Crystal record: RuMnPtNi (Pmmm)

This crystal was derived from FeCoPtNi (Pmmm; itself made from Ni3Fe by substitution) by replacing Fe by Ru, then replacing Co by Mn.

How was it computed?
Structure relaxed by PBEsol in the program Quantum ESPRESSO. Relaxed separately: the machine-learned potential SevenNet-0.

Computing times, on virtual CPUs of a shared server
Method | k-points | One run
PBEsol (Quantum ESPRESSO) | 11×11×11 | 2 min on 8 CPUs
SevenNet-0 | n/a | under 1 s on 1 CPU
One run is the wall time to compute the 4-atom cell from scratch, at fixed geometry with those k-points, plus any analysis of its bands, orbitals and charges, which differs between methods.

The density of states is a broadened average over interpolated bands, and can be 20% or more from the value at the Fermi level itself. The formation energy's elemental references include antiferromagnetic fcc Mn. The Fermi velocity is from interpolated bands, which at times puts it 10 to 20% too low. Bulk RuMnPtNi was computed with parallel spins. At its relaxed geometry under PBEsol, one antiparallel start ends about 105 meV per magnetic atom higher, and no other order was tried.

Where are the atoms?
The crystal is orthorhombic (Pmmm). Its primitive cell in fractional coordinates:
a, b, c = 3.734, 3.808, 3.559 Å; α, β, γ = 90°, 90°, 90°
Ru 0 0 0
Mn 0.5 0 0.5
Ni 0 0.5 0.5
Pt 0.5 0.5 0

What is known of its stability?
At 0 K, SevenNet-0 finds no imaginary vibration in a supercell of 32 atoms.

What does the calculation predict?
Property | PBEsol | SevenNet-0
Formation energy (eV/atom) | −0.067 | −0.110
Spin moment per atom (μB) | 0.69 | n/a
Volume per atom (Å³) | 12.65 | 13.19
Bulk modulus (GPa) | n/a | 198
Density of states at E_F (states/eV per atom) | 1.09 | n/a
Mean Fermi velocity (10⁵ m/s) | 3.1 | n/a

It has no band gap in PBEsol, and the states at the Fermi level are mainly Ru d and Ni d.